Relaxed structures: Tl2LiInCl6

A uniaxial stress strained Tl2LiInCl6 along [0001]. Positive strain is tensile. Indices refer to the conventional cell of the ordered crystal (P-3m1). The atoms and the rest of the lattice relaxed, so that the only stress is the imposed one.

Tl2LiInCl6 (P-3m1), -2% uniaxial strain along [0001], relaxed in PBE (VASP):
{"group": "P-3m1", "cell": {"a": 7.229, "c": 6.245}, "sites": [["Cl", "6i", 0.1626, 0.3253, 0.7426], ["In", "1b", 0, 0, 0.5], ["Li", "1a", 0, 0, 0], ["Tl", "2d", "1/3", "2/3", 0.3297]]}

Tl2LiInCl6 (P-3m1), -1% uniaxial strain along [0001], relaxed in PBE (VASP):
{"group": "P-3m1", "cell": {"a": 7.227, "c": 6.308}, "sites": [["Cl", "6i", 0.1623, 0.3247, 0.7414], ["In", "1b", 0, 0, 0.5], ["Li", "1a", 0, 0, 0], ["Tl", "2d", "1/3", "2/3", 0.3341]]}

Tl2LiInCl6 (P-3m1), +1% uniaxial strain along [0001], relaxed in PBE (VASP):
{"group": "P-3m1", "cell": {"a": 7.226, "c": 6.436}, "sites": [["Cl", "6i", 0.1618, 0.3235, 0.7387], ["In", "1b", 0, 0, 0.5], ["Li", "1a", 0, 0, 0], ["Tl", "2d", "1/3", "2/3", 0.3434]]}

Tl2LiInCl6 (P-3m1), +2% uniaxial strain along [0001], relaxed in PBE (VASP):
{"group": "P-3m1", "cell": {"a": 7.225, "c": 6.499}, "sites": [["Cl", "6i", 0.1615, 0.323, 0.7373], ["In", "1b", 0, 0, 0.5], ["Li", "1a", 0, 0, 0], ["Tl", "2d", "1/3", "2/3", 0.3478]]}

Tl2LiInCl6 (P-3m1), +2% uniaxial strain along [0001], other dimensions held, relaxed in PBE (VASP):
{"group": "P-3m1", "cell": {"a": 7.227, "c": 6.499}, "sites": [["Cl", "6i", 0.1615, 0.323, 0.7373], ["In", "1b", 0, 0, 0.5], ["Li", "1a", 0, 0, 0], ["Tl", "2d", "1/3", "2/3", 0.3482]]}
